Relaxed structures: TlGaSSe

The amount of Cd in a sheet of TlGaSSe was varied, by putting it in place of one Tl atom in cells of 36 and 16 atoms. In each cell the atoms and the in-plane lattice relaxed.

Cd substituting for Tl in a sheet of TlGaSSe, 11.1% Cd, relaxed in PBE (GPAW):
36
Lattice="11.5728 0 0 -5.7864 10.0223 0 0 0 18.0791" pbc="T T F"
Se 0 2.259 6.388
Se -3.83 8.893 6.388
Se 3.83 8.893 6.388
Se 3.851 2.224 6.454
Se 7.721 2.224 6.454
Se -1.943 5.56 6.46
Se 1.943 5.56 6.46
Se 5.786 5.575 6.454
Se 0 8.925 6.46
Cd 0 0 7.764
Tl 0 6.682 7.948
Tl -1.898 3.312 7.971
Tl 1.898 3.312 7.971
Tl 5.786 3.341 7.959
Tl -3.867 6.722 7.971
Tl 3.867 6.722 7.971
Tl -1.969 10.01 7.971
Tl 1.969 10.01 7.971
Ga 0 0 10.378
Ga -1.894 3.332 10.622
Ga 1.894 3.332 10.622
Ga 5.786 3.341 10.606
Ga -3.848 6.717 10.622
Ga 0 6.682 10.6
Ga 3.848 6.717 10.622
Ga -1.954 9.996 10.622
Ga 1.954 9.996 10.622
S 0 2.236 11.606
S 3.852 2.224 11.575
S 7.721 2.224 11.575
S -1.927 5.569 11.578
S 1.927 5.569 11.578
S 5.786 5.575 11.575
S -3.85 8.904 11.606
S 0 8.907 11.578
S 3.85 8.904 11.606

Cd substituting for Tl in a sheet of TlGaSSe, 25% Cd, relaxed in PBE (GPAW):
16
Lattice="7.617 0 0 -3.8085 6.5965 0 0 0 18.0791" pbc="T T F"
Se 0 2.23 6.373
Se 3.809 2.199 6.44
Se -1.878 5.482 6.373
Se 1.878 5.482 6.373
Cd 0 0 7.812
Tl -1.886 3.309 8.001
Tl 1.886 3.309 8.001
Tl 0 6.576 8.001
Ga 0 0 10.4
Ga -1.869 3.319 10.661
Ga 1.869 3.319 10.661
Ga 0 6.555 10.661
S 0 2.188 11.626
S 3.809 2.199 11.587
S -1.914 5.503 11.626
S 1.914 5.503 11.626
